Relaxed structures: ZnS

One point defect at a time was put into ZnS: Zn vacancy; Cu interstitial. The perfect cell has 32 atoms. Its lattice was held, and the atoms relaxed.

A neutral Zn vacancy in ZnS (F-43m), 32-atom cell, spin-polarized, relaxed in PBE (Quantum ESPRESSO):
{"group": "I-43m", "cell": {"a": 10.869}, "sites": [["S", "8c", 0.1226, 0.1226, 0.8774], ["S", "24g", 0.1251, 0.1251, 0.3744], ["Zn", "6b", 0, 0, 0.5], ["Zn", "24g", 0.003, 0.247, 0.753]]}

A neutral Cu interstitial in ZnS (F-43m), 32-atom cell, relaxed in PBE (Quantum ESPRESSO):
{"group": "I-43m", "cell": {"a": 10.869}, "sites": [["Cu", "2a", 0, 0, 0], ["S", "8c", 0.1281, 0.1281, 0.1281], ["S", "24g", 0.1238, 0.3752, 0.3752], ["Zn", "8c", 0.2449, 0.2449, 0.7551], ["Zn", "12d", 0, 0.25, 0.5], ["Zn", "12e", 0, 0, 0.2551]]}
